Triclinic In3AlGa2P5As from first principles

This crystal was derived from In3Ga3P5As (Cm; itself made from InP by substitution) by replacing 33.3% of the Ga by Al in an ordered pattern.

How was it computed?
PBE: plane-wave DFT (VASP), gave the structure
HSE06@PBE: hybrid DFT (GPAW), at the PBE geometry

Computing times, on virtual CPUs of a shared server
Method | k-points | One run
PBE (VASP) | 3×3×2 | not given
SCAN (VASP) | 3×3×2 | not given
HSE06@PBE (GPAW) | 2×2×1 | 85 s on 6 CPUs
One run is the wall time to compute the 24-atom cell from scratch, at fixed geometry with those k-points, plus any analysis of its bands, orbitals and charges, which differs between methods.

The formation energy's elemental references include orthorhombic P.

What does the calculation predict?
Property | Method and value
Band gap (eV) | PBE gives 0.71, HSE06@PBE gives 1.44
Formation energy (eV/atom) | PBE gives −0.329
Volume per atom (Å³) | PBE gives 23.94

In PBE the gap is direct in this ordered cell; the valence edge is mainly P p and As p. The tight-binding model GFN1-xTB has no result, as it failed a test of convergence.

What is known of its stability?
At 0 K, the machine-learned potential PET-OMAD-S finds no imaginary vibration in a supercell of 48 atoms.

Where are the atoms?
The crystal is triclinic (P1). Its primitive cell in extended XYZ format, in Å:
24
Lattice="-6.7603 2.0342 0.0082 -0.0003 8.1357 -0.0002 -1.8309 -2.0336 -10.4437" pbc="T T T"
P -4.99 8.132 -4.046
P -4.992 4.072 -4.049
P -2.372 -0.005 -9.263
P -2.371 4.074 -9.263
P -5.468 2.033 -7.242
P -5.463 6.105 -7.233
P -1.947 6.101 -5.481
P -1.939 2.034 -5.488
P -1.094 0 -2.23
P -1.099 4.067 -2.237
Al -0.06 8.136 -0.057
Al -4.329 6.103 -5.169
Ga -0.053 4.067 -0.062
Ga -4.328 2.034 -5.173
Ga -7.332 8.137 -3.475
Ga -7.334 4.065 -3.476
As -4.382 6.103 -0.415
As -4.399 2.035 -0.418
In -1.255 -0.003 -6.907
In -1.252 4.07 -6.907
In -3.647 8.138 -1.867
In -3.649 4.066 -1.868
In -4.85 0 -8.634
In -4.848 4.07 -8.623